TiInSb (P4/nmm)

This crystal was built from TiGaSb (P4/nmm) by replacing Ga by In.

How was it computed?
Our DFT code relaxed the cell in r2SCAN, with our DFT code's soft PAW datasets, plane waves to 500 eV, Gaussian smearing of 0.1 eV. A copy was also relaxed with the hybrid HSE06 (our DFT code).

Computing times, on virtual CPUs of a shared Intel Xeon server
Method | k-points | One run
r2SCAN (our DFT code) | 11×11×5 | 1.8 min on 1 CPU
OFR2 (VASP) | 11×11×5 | not given
r2SCAN+SOC (our DFT code) | 11×11×5 | 3.4 min on 1 CPU
HSE06 (our DFT code) | 9×9×4 | 2.4 min on 6 CPUs
PBEsol+DMFT (w2dynamics) | 10×10×4 | not given
One run is the wall time to compute the 6-atom cell from scratch, at fixed geometry with those k-points, plus any analysis of its bands, orbitals and charges, which differs between methods. DMFT's k-points and times are for primitive cells, which can have fewer atoms, and one run covers its bands and all the iterations of its loop.

The plasma energy is the unscreened one, from the bands' slopes on the Fermi surface, which was sampled on a fine grid of its own, and not on the k-mesh. It is not the plasmon's energy, which is shifted by transitions between bands. Among metals that have been measured, Drude fits to optical data mostly come within 10% of such values for simple and noble metals. They are up to about 40% lower for transition metals and their compounds, and lower still for strongly correlated ones. The mean over directions is a root mean square. The resistivity is only the part that phonons cause in a perfect, ordered crystal, by the Boltzmann equation with harmonic phonons and no thermal expansion. In tests, half of 74 compounds measured 1.1 to 2 times r2SCAN's value, or 1.2 to 2.1 times PBEsol's, in part from their defects. A quarter measured more, carbides often several times as much, and a few about a third less than was computed. With a mean free path under about 3 nm a real metal's resistivity begins to saturate. That is left out, and may be why PBEsol puts titanium's and vanadium's about 25% high. Vanadium's is 60% high in r2SCAN, which makes its coupling too strong. The mean over directions is the inverse of the mean conductivity, and is near a polycrystal's value. HSE06 tends to make a metal's bands too wide and its moments too large, so a GGA is often nearer to measurement.

Where are the atoms?
The crystal is tetragonal (P4/nmm). Its primitive cell in JSON:
{"lattice_angstrom": [[3.9763, 0.0, 0.0], [0.0, 3.9763, 0.0], [0.0, 0.0, 8.2757]], "species": ["Ti", "Ti", "In", "In", "Sb", "Sb"], "fractional": [[0.5, 0.0, 0.2817], [0.0, 0.5, 0.7183], [0.0, 0.0, 0.0], [0.5, 0.5, 0.0], [0.5, 0.0, 0.6379], [0.0, 0.5, 0.3621]]}

What does the calculation predict?
Property | Method and value
Formation energy (eV/atom) | r2SCAN gives −0.222, HSE06 gives −0.177
Volume per atom (Å³) | r2SCAN gives 21.81, HSE06 gives 21.53
Resistivity from phonons at 300 K (mean over directions), in μΩ cm | r2SCAN gives 53.0
Drude plasma energy (mean over directions), in eV | r2SCAN gives 4.36

It has no band gap in r2SCAN, and the states at the Fermi level are mainly Ti d. It has none in HSE06 either. Dynamical mean-field theory (PBEsol+DMFT in w2dynamics; U = 3.7 eV and J = 0.57 eV on Ti d; a static U of 2 eV on Sb p) describes the paramagnet at 600 K. Such results depend on U and J, and some true Mott insulators stay metals. The paramagnet is a Fermi liquid. It has a mass enhancement of 1.3 and no large unscreened d moment.

What is known of its stability?
At 0 K, r2SCAN finds no imaginary vibration in a supercell of 192 atoms, though the machine-learned potential PET-OMat-S finds it unstable, with imaginary vibration in a supercell of 24 atoms (down to 34i cm⁻¹).